Relaxed structures: PtS

The amount of Bi in PtS was varied, by putting it in place of one Pt atom (site 1 of 3) in cells of 32 and 16 atoms. In each cell the atoms and the lattice relaxed.

Bi substituting for Pt (site 1 of 3) in PtS (P42/m), 6.25% Bi, relaxed in r2SCAN:
32
Lattice="-6.5456 6.6075 0 -6.4231 -6.4852 0 6.4844 -0.0612 6.6654" pbc="T T T"
S -1.25 -2.043 1.491
S -5.242 2.065 1.49
S -5.093 -4.644 1.63
S -7.921 -1.85 1.644
Pt -0.019 -0.055 1.698
Pt -6.503 0.079 1.694
S -4.467 -1.205 1.833
S -8.474 1.341 1.803
S -1.992 1.28 1.81
S -4.583 5.311 1.826
Pt -1.659 -3.48 3.29
Pt -3.24 0.034 3.335
Pt -9.725 0.096 3.315
Pt -4.85 3.505 3.298
Pt -4.789 -3.041 3.353
Pt -1.72 3.067 3.361
S -1.931 -5.266 4.84
S 2.017 -1.266 4.817
S -4.521 -1.235 4.825
S -1.989 1.279 4.848
S -1.437 -1.911 5.007
Pt -6.504 0.006 4.953
Pt -0.019 0.018 4.956
S -5.154 1.902 5.02
S 1.242 2.004 5.161
S -1.311 4.504 5.159
Bi 0.43 -2.846 6.658
Pt 3.478 -1.69 6.658
Pt -3.118 -1.643 6.658
Pt -3.446 1.632 6.658
Pt 3.042 1.649 6.658
Pt -0.033 3.253 6.658

Bi substituting for Pt (site 1 of 3) in PtS (P42/m), 6.25% Bi, relaxed in PBEsol:
32
Lattice="-6.4853 6.5484 0 -6.3705 -6.4336 0 6.4279 -0.0574 6.6177" pbc="T T T"
S -1.248 -2.02 1.477
S -5.185 2.037 1.477
S -5.035 -4.622 1.622
S -7.873 -1.818 1.639
Pt -0.024 -0.054 1.69
Pt -6.44 0.069 1.678
S -4.433 -1.203 1.825
S -8.388 1.335 1.789
S -1.967 1.277 1.803
S -4.549 5.254 1.817
Pt -1.646 -3.437 3.267
Pt -4.747 -3.033 3.322
Pt -3.21 0.034 3.314
Pt -9.638 0.091 3.289
Pt -1.703 3.054 3.336
Pt -4.805 3.458 3.281
S -1.91 -5.214 4.8
S 1.995 -1.26 4.778
S -4.492 -1.237 4.786
S -1.96 1.278 4.814
Pt -6.452 0.004 4.913
Pt -0.012 0.012 4.925
S -1.445 -1.875 4.964
S -5.092 1.869 4.981
S 1.243 1.98 5.126
S -1.306 4.471 5.126
Bi 0.41 -2.83 6.61
Pt 3.426 -1.677 6.61
Pt -3.108 -1.636 6.61
Pt -3.402 1.621 6.61
Pt 3.037 1.642 6.61
Pt -0.03 3.225 6.61

Bi substituting for Pt (site 1 of 3) in PtS (P42/m), 12.5% Bi, relaxed in r2SCAN:
16
Lattice="6.5039 -0.1637 0 -0.164 6.6398 0 0 0 6.7312" pbc="T T T"
Pt 3.093 1.582 0.013
Bi 6.044 2.794 0.013
Pt 3.263 4.938 0.013
S 4.983 4.633 1.649
S 1.43 1.952 1.657
Pt 0.025 0.038 1.765
S 1.808 5.32 1.843
S 4.515 1.163 1.888
Pt 4.739 3.021 3.378
Pt 1.624 3.522 3.378
Pt 3.073 6.551 3.378
S 4.515 1.163 4.869
S 1.808 5.32 4.913
Pt 0.025 0.038 4.992
S 1.43 1.952 5.1
S 4.983 4.633 5.108

Bi substituting for Pt (site 1 of 3) in PtS (P42/m), 12.5% Bi, relaxed in PBEsol:
16
Lattice="6.4474 -0.1518 0 -0.152 6.5792 0 0 0 6.6806" pbc="T T T"
Pt 3.088 1.573 0.013
Bi 6.009 2.786 0.013
Pt 3.227 4.895 0.013
S 1.44 1.919 1.649
S 4.93 4.615 1.64
Pt 0.024 0.042 1.755
S 1.792 5.265 1.832
S 4.482 1.168 1.881
Pt 4.699 3.017 3.353
Pt 1.617 3.478 3.353
Pt 3.054 6.493 3.353
S 4.482 1.168 4.825
S 1.792 5.265 4.874
Pt 0.024 0.042 4.951
S 1.44 1.919 5.057
S 4.93 4.615 5.066

Bi substituting for Pt (site 1 of 3) in PtS (P42/m), 12.5% Bi, relaxed in HSE06:
16
Lattice="6.492 -0.1464 0 -0.1468 6.6114 0 0 0 6.7066" pbc="T T T"
Pt 3.081 1.581 0.013
Bi 6.037 2.788 0.013
Pt 3.282 4.928 0.013
S 1.427 1.947 1.649
S 4.993 4.626 1.639
Pt 0.025 0.039 1.752
S 1.824 5.307 1.84
S 4.505 1.17 1.881
Pt 4.744 3.014 3.366
Pt 1.624 3.519 3.366
Pt 3.084 6.533 3.366
S 4.505 1.17 4.851
S 1.824 5.307 4.892
Pt 0.025 0.039 4.98
S 1.427 1.947 5.083
S 4.993 4.626 5.093
